Relaxed structures: AlAs

A uniaxial stress strained AlAs along [111]. Positive strain is tensile. The atoms and the rest of the lattice relaxed, so that the only stress is the imposed one.

AlAs (F-43m), +0.75% uniaxial strain along [111], relaxed in PBEsol (Quantum ESPRESSO):
{"group": "R3m", "cell": {"a": 4.01, "c": 9.911}, "sites": [["Al", "3a", 0, 0, 0.0004], ["As", "3a", 0, 0, 0.2496]]}

AlAs (F-43m), +0.75% uniaxial strain along [111], relaxed in PBE (ABINIT):
{"group": "R3m", "cell": {"a": 4.045, "c": 9.997}, "sites": [["Al", "3a", 0, 0, 0.9996], ["As", "3a", 0, 0, 0.7504]]}

AlAs (F-43m), +0.75% uniaxial strain along [111], relaxed in LAK (VASP):
{"group": "R3m", "cell": {"a": 4.048, "c": 10.002}, "sites": [["Al", "3a", 0, 0, 0.9996], ["As", "3a", 0, 0, 0.7504]]}

AlAs (F-43m), +1.5% uniaxial strain along [111], relaxed in PBEsol (Quantum ESPRESSO):
{"group": "R3m", "cell": {"a": 4.004, "c": 9.985}, "sites": [["Al", "3a", 0, 0, 0.9991], ["As", "3a", 0, 0, 0.7509]]}

AlAs (F-43m), +1.5% uniaxial strain along [111], relaxed in PBE (ABINIT):
{"group": "R3m", "cell": {"a": 4.04, "c": 10.072}, "sites": [["Al", "3a", 0, 0, 0.0008], ["As", "3a", 0, 0, 0.2492]]}

AlAs (F-43m), +1.5% uniaxial strain along [111], relaxed in LAK (VASP):
{"group": "R3m", "cell": {"a": 4.043, "c": 10.077}, "sites": [["Al", "3a", 0, 0, 0.0007], ["As", "3a", 0, 0, 0.2493]]}

AlAs (F-43m), +2.25% uniaxial strain along [111], relaxed in PBEsol (Quantum ESPRESSO):
{"group": "R3m", "cell": {"a": 3.998, "c": 10.059}, "sites": [["Al", "3a", 0, 0, 0.9988], ["As", "3a", 0, 0, 0.7512]]}

AlAs (F-43m), +2.25% uniaxial strain along [111], relaxed in PBE (ABINIT):
{"group": "R3m", "cell": {"a": 4.034, "c": 10.146}, "sites": [["Al", "3a", 0, 0, 0.0011], ["As", "3a", 0, 0, 0.2489]]}

AlAs (F-43m), +2.25% uniaxial strain along [111], relaxed in LAK (VASP):
{"group": "R3m", "cell": {"a": 4.038, "c": 10.151}, "sites": [["Al", "3a", 0, 0, 0.999], ["As", "3a", 0, 0, 0.751]]}

AlAs (F-43m), +2.25% uniaxial strain along [111], other dimensions held, relaxed in PBEsol (Quantum ESPRESSO):
{"group": "R3m", "cell": {"a": 4.016, "c": 10.059}, "sites": [["Al", "3a", 0, 0, 0.001], ["As", "3a", 0, 0, 0.249]]}

AlAs (F-43m), +2.25% uniaxial strain along [111], other dimensions held, relaxed in PBE (ABINIT):
{"group": "R3m", "cell": {"a": 4.051, "c": 10.146}, "sites": [["Al", "3a", 0, 0, 0.0009], ["As", "3a", 0, 0, 0.2491]]}

AlAs (F-43m), +2.25% uniaxial strain along [111], other dimensions held, relaxed in LAK (VASP):
{"group": "R3m", "cell": {"a": 4.053, "c": 10.151}, "sites": [["Al", "3a", 0, 0, 0.0009], ["As", "3a", 0, 0, 0.2491]]}
